Pd2NCl (P-4m2)

Pd2NCl was derived from Pt2NBr (P-4m2; itself made from PtS by substitution) by replacing Br by Cl, then replacing Pt by Pd.

Method
PBEsol: plane-wave DFT (VASP), gave the structure
PET-OMat-S: machine-learned potential, relaxed for itself

Computing times, on virtual CPUs of a shared server
Method | k-points | One run
PBEsol (VASP) | 12×12×6 | 57 s on 1 CPU
r2SCAN (VASP) | 12×12×6 | 4.3 min on 1 CPU
PET-OMat-S | n/a | under 1 s on 1 CPU
One run is the wall time to compute the 4-atom cell from scratch, at fixed geometry with those k-points, plus any analysis of its bands, orbitals and charges, which differs between methods.

Structure
The crystal is tetragonal (P-4m2). Its primitive cell in POSCAR format:
Pd2NCl
1.0
3.0346 0 0
0 3.0346 0
0 0 6.4653
N Cl Pd
1 1 2
Direct
0 0 0
0 0 0.5
0.5 0 0.2007
0 0.5 0.7993

Pd has 2 Cl at 2.46 and 2 N at 2.00 Å.

Properties
Property | PBEsol | PET-OMat-S
Formation energy (eV/atom) | 0.148 | 0.155
Volume per atom (Å³) | 14.88 | 15.85
Bulk modulus (GPa) | 124 | 95
Shear modulus (GPa) | 24 | 13
Debye temperature from elasticity (K) | 251 | 186
Highest TO phonon at Γ (cm⁻¹) | 713 | 643

It has no band gap in PBEsol. Local-orbital LDA in the program SIESTA disagrees on the formation energy, giving −0.167 eV/atom.

Stability
At 0 K, PBEsol finds no imaginary vibration at the zone centre. In PBEsol it is unstable against its elements.